Relaxed structures: Cr2Rh5

Films of Cr2Rh5 with (001) faces were cut to different thicknesses. Each has the bulk's composition, and bare surfaces. Indices refer to the conventional cell of the ordered crystal (C2/c). On the hexagonal axes of the simpler crystal in which Cr and Rh aren't told apart, (001) is of the type {11-23}. The in-plane lattice was held at the bulk's, and all atoms relaxed.

Cr2Rh5 (C2/c), relaxed in PBEsol:
{"group": "C2/c", "cell": {"a": 11.623, "b": 4.596, "c": 6.775, "beta": 95.02}, "sites": [["Cr", "8f", 0.0721, 0.1619, 0.1034], ["Rh", "4e", 0, 0.3151, 0.75], ["Rh", "8f", 0.1335, 0.3248, 0.458], ["Rh", "8f", 0.2145, 0.1624, 0.82]]}

The (001) surface of Cr2Rh5 (C2/c), 6.7 Å film, spin-polarized, relaxed in r2SCAN (doubtful):
14
Lattice="6.2781 -0.0035 0 -1.7007 4.3003 0 0 0 19.1827" pbc="T T F"
Rh 3.649 2.314 6.525
Cr -0.649 3.833 6.877
Rh 1.907 4.03 7.388
Rh 5.624 1.272 7.828
Rh 1.859 1.557 8.292
Cr 3.79 3.124 8.889
Rh 0.109 3.371 9.312
Rh 3.915 0.707 9.87
Cr 0.234 0.954 10.294
Rh 2.165 2.521 10.89
Rh 4.678 2.802 11.355
Rh 2.117 0.048 11.795
Cr 4.673 0.244 12.306
Rh 0.375 1.764 12.658

The (001) surface of Cr2Rh5 (C2/c), 6.7 Å film, spin-polarized, relaxed in PBEsol:
14
Lattice="6.2493 0.0001 0 -1.6904 4.2742 0 0 0 19.1827" pbc="T T F"
Rh 3.69 2.382 6.65
Cr -0.705 3.805 7.072
Rh 1.871 4.005 7.44
Rh 5.627 1.224 7.855
Rh 1.861 1.545 8.351
Cr 3.756 3.206 8.983
Rh 0.058 3.299 9.317
Rh 3.95 0.757 9.866
Cr 0.252 0.851 10.2
Rh 2.147 2.511 10.832
Rh 4.63 2.832 11.328
Rh 2.137 0.052 11.742
Cr 4.713 0.252 12.111
Rh 0.318 1.675 12.533

The (001) surface of Cr2Rh5 (C2/c), 10.1 Å film, spin-polarized, relaxed in r2SCAN (doubtful):
21
Lattice="6.2781 -0.0035 0 -1.7007 4.3003 0 0 0 22.5572" pbc="T T F"
Rh 3.629 2.329 6.451
Cr -0.645 3.836 6.804
Rh 1.898 4.044 7.305
Rh 5.616 1.286 7.767
Rh 1.851 1.564 8.238
Cr 3.795 3.124 8.795
Rh 0.096 3.389 9.246
Rh 3.914 0.707 9.801
Cr 0.205 0.957 10.245
Rh 2.156 2.537 10.807
Rh 4.696 2.784 11.279
Rh 2.14 0.045 11.75
Cr 4.644 0.227 12.313
Rh 0.409 1.807 12.756
Rh 3.06 2.074 13.312
Cr -1.158 3.651 13.763
Rh 1.327 3.843 14.319
Rh 5.049 1.062 14.79
Rh 1.297 1.32 15.252
Cr 3.294 2.908 15.753
Rh -0.493 3.186 16.106

The (001) surface of Cr2Rh5 (C2/c), 10.1 Å film, spin-polarized, relaxed in PBEsol:
21
Lattice="6.2493 0.0001 0 -1.6904 4.2742 0 0 0 22.5572" pbc="T T F"
Rh 3.663 2.369 6.631
Cr -0.715 3.811 7.054
Rh 1.868 4.015 7.439
Rh 5.621 1.245 7.867
Rh 1.86 1.545 8.369
Cr 3.76 3.192 8.935
Rh 0.052 3.327 9.3
Rh 3.97 0.726 9.875
Cr 0.197 0.877 10.245
Rh 2.145 2.533 10.821
Rh 4.67 2.785 11.279
Rh 2.126 0.054 11.736
Cr 4.679 0.178 12.312
Rh 0.34 1.761 12.682
Rh 3.109 2.064 13.257
Cr -1.194 3.704 13.622
Rh 1.318 3.802 14.188
Rh 5.03 1.011 14.69
Rh 1.314 1.325 15.118
Cr 3.338 2.943 15.503
Rh -0.56 3.17 15.927

The (001) surface of Cr2Rh5 (C2/c), 13.5 Å film, spin-polarized, relaxed in r2SCAN (doubtful):
28
Lattice="6.2781 -0.0035 0 -1.7007 4.3003 0 0 0 25.9317" pbc="T T F"
Rh 3.631 2.322 6.39
Cr -0.643 3.833 6.739
Rh 1.897 4.039 7.245
Rh 5.617 1.284 7.708
Rh 1.852 1.563 8.168
Cr 3.799 3.117 8.73
Rh 0.1 3.389 9.188
Rh 3.918 0.7 9.737
Cr 0.206 0.947 10.177
Rh 2.154 2.526 10.736
Rh 4.699 2.772 11.213
Rh 2.147 0.036 11.689
Cr 4.65 0.226 12.226
Rh 0.412 1.787 12.689
Rh 3.059 2.072 13.243
Cr -1.179 3.633 13.705
Rh 1.323 3.823 14.242
Rh 5.05 1.084 14.719
Rh 1.317 1.333 15.196
Cr 3.265 2.912 15.755
Rh -0.447 3.159 16.195
Rh 3.371 0.47 16.744
Cr 5.95 0.738 17.201
Rh 1.618 2.296 17.764
Rh 4.131 2.572 18.224
Rh -0.127 4.12 18.686
Cr 4.114 0.026 19.193
Rh -0.16 1.537 19.542

The (001) surface of Cr2Rh5 (C2/c), 13.5 Å film, spin-polarized, relaxed in PBEsol:
28
Lattice="6.2493 0.0001 0 -1.6904 4.2742 0 0 0 25.9317" pbc="T T F"
Rh 3.667 2.368 6.63
Cr -0.71 3.804 7.06
Rh 1.868 4.009 7.434
Rh 5.624 1.242 7.87
Rh 1.863 1.544 8.367
Cr 3.771 3.193 8.935
Rh 0.06 3.327 9.308
Rh 3.963 0.72 9.869
Cr 0.193 0.869 10.24
Rh 2.153 2.521 10.821
Rh 4.675 2.774 11.286
Rh 2.139 0.05 11.752
Cr 4.682 0.186 12.27
Rh 0.355 1.747 12.671
Rh 3.102 2.092 13.261
Cr -1.225 3.653 13.662
Rh 1.318 3.788 14.179
Rh 5.031 1.064 14.645
Rh 1.304 1.317 15.11
Cr 3.264 2.969 15.692
Rh -0.506 3.118 16.062
Rh 3.397 0.512 16.623
Cr 5.935 0.645 16.997
Rh 1.594 2.294 17.565
Rh 4.083 2.596 18.062
Rh -0.102 4.104 18.497
Cr 4.167 0.034 18.872
Rh -0.21 1.471 19.301

The (001) surface of Cr2Rh5 (C2/c), 16.9 Å film, spin-polarized, relaxed in r2SCAN (doubtful):
35
Lattice="6.2781 -0.0035 0 -1.7007 4.3003 0 0 0 29.3062" pbc="T T F"
Rh 3.629 2.325 6.327
Cr -0.644 3.835 6.675
Rh 1.897 4.041 7.178
Rh 5.614 1.286 7.646
Rh 1.85 1.564 8.107
Cr 3.797 3.121 8.667
Rh 0.097 3.39 9.124
Rh 3.917 0.7 9.674
Cr 0.205 0.95 10.117
Rh 2.152 2.53 10.675
Rh 4.7 2.774 11.151
Rh 2.148 0.04 11.623
Cr 4.65 0.23 12.163
Rh 0.413 1.786 12.631
Rh 3.059 2.078 13.18
Cr -1.184 3.64 13.637
Rh 1.316 3.83 14.17
Rh 5.044 1.094 14.653
Rh 1.315 1.343 15.136
Cr 3.269 2.915 15.669
Rh -0.459 3.174 16.126
Rh 3.372 0.47 16.675
Cr 5.922 0.733 17.144
Rh 1.599 2.31 17.683
Rh 4.146 2.555 18.155
Rh -0.106 4.123 18.631
Cr 4.096 0.003 19.189
Rh -0.142 1.581 19.632
Rh 2.505 1.856 20.182
Cr 4.568 3.426 20.639
Rh 0.775 3.625 21.199
Rh 4.497 0.844 21.66
Rh 0.747 1.1 22.128
Cr 2.741 2.688 22.631
Rh -1.043 2.964 22.979

The (001) surface of Cr2Rh5 (C2/c), 16.9 Å film, spin-polarized, relaxed in PBEsol:
35
Lattice="6.2493 0.0001 0 -1.6904 4.2742 0 0 0 29.3062" pbc="T T F"
Rh 3.669 2.374 6.632
Cr -0.711 3.806 7.064
Rh 1.866 4.013 7.433
Rh 5.623 1.244 7.871
Rh 1.861 1.548 8.366
Cr 3.771 3.198 8.936
Rh 0.061 3.331 9.31
Rh 3.963 0.722 9.869
Cr 0.189 0.87 10.244
Rh 2.15 2.523 10.819
Rh 4.677 2.775 11.288
Rh 2.14 0.054 11.753
Cr 4.692 0.189 12.268
Rh 0.358 1.75 12.676
Rh 3.096 2.091 13.256
Cr -1.233 3.656 13.657
Rh 1.32 3.797 14.183
Rh 5.028 1.074 14.653
Rh 1.311 1.322 15.123
Cr 3.27 2.965 15.649
Rh -0.507 3.137 16.05
Rh 3.414 0.487 16.63
Cr 5.879 0.658 17.038
Rh 1.583 2.305 17.553
Rh 4.121 2.555 18.018
Rh -0.113 4.099 18.487
Cr 2.448 4.235 19.062
Rh -0.203 1.545 19.437
Rh 2.549 1.844 19.997
Cr 4.493 3.484 20.37
Rh 0.765 3.586 20.94
Rh 4.478 0.791 21.435
Rh 0.766 1.106 21.873
Cr 2.787 2.718 22.242
Rh -1.119 2.951 22.674
